Relaxed structures: PtNiGe

Films of PtNiGe with (100) faces were cut to different thicknesses. Each has the bulk's composition, and bare surfaces. Indices refer to the conventional cell of the ordered crystal (Pmmn). The in-plane lattice was held at the bulk's, and all atoms relaxed.

The (100) surface of PtNiGe (Pmmn), 4.2 Å film, relaxed in PBEsol:
9
Lattice="3.6798 0 0 0 7.9695 0 0 0 15.7903" pbc="T T F"
Ge 1.84 6.375 6.226
Pt 0 4.873 6.568
Ni 1.84 0.644 6.732
Ge 0 1.639 7.895
Pt 1.84 3.219 7.895
Ni 0 7.182 7.895
Ni 1.84 0.644 9.058
Pt 0 4.873 9.222
Ge 1.84 6.375 9.564

The (100) surface of PtNiGe (Pmmn), 5.6 Å film, relaxed in PBEsol:
12
Lattice="3.6798 0 0 0 7.9695 0 0 0 17.1854" pbc="T T F"
Ge 1.84 6.26 6.402
Pt 0 4.77 6.632
Ni 1.84 0.518 6.822
Ge 0 1.635 7.558
Pt 1.84 3.161 7.839
Ni 0 7.144 7.881
Ni 1.84 0.826 9.304
Pt 0 4.809 9.346
Ge 1.84 6.335 9.627
Ni 0 7.451 10.363
Pt 1.84 3.199 10.553
Ge 0 1.71 10.783

The (100) surface of PtNiGe (Pmmn), 7.0 Å film, relaxed in PBEsol:
15
Lattice="3.6798 0 0 0 7.9695 0 0 0 18.5806" pbc="T T F"
Ge 1.84 6.317 6.226
Pt 0 4.833 6.655
Ni 1.84 0.567 6.816
Ge 0 1.663 7.647
Pt 1.84 3.192 7.907
Ni 0 7.217 7.86
Ni 1.84 0.844 9.29
Pt 0 4.835 9.29
Ge 1.84 6.476 9.29
Pt 1.84 3.192 10.674
Ni 0 7.217 10.721
Ge 0 1.663 10.934
Ni 1.84 0.567 11.765
Pt 0 4.833 11.926
Ge 1.84 6.317 12.354
